Relaxed structures: WSe2

Biaxial strain was applied to a sheet of WSe2 in its plane. Positive strain is tensile. Only the atoms relaxed in the strained cells.

A sheet of WSe2, -1% biaxial strain in its plane, relaxed in PBE (Quantum ESPRESSO):
3
Lattice="3.2848 0 0 -1.6424 2.8447 0 0 0 16.3727" pbc="T T F"
Se 0 1.896 6.494
W 1.642 0.948 8.186
Se 0 1.896 9.879

A sheet of WSe2, +1% biaxial strain in its plane, relaxed in PBE (Quantum ESPRESSO):
3
Lattice="3.3512 0 0 -1.6756 2.9022 0 0 0 16.3727" pbc="T T F"
Se 0 1.935 6.518
W 1.676 0.967 8.186
Se 0 1.935 9.855

A sheet of WSe2, +2% biaxial strain in its plane, relaxed in PBE (Quantum ESPRESSO):
3
Lattice="3.3843 0 0 -1.6922 2.9309 0 0 0 16.3727" pbc="T T F"
Se 0 1.954 6.53
W 1.692 0.977 8.186
Se 0 1.954 9.843
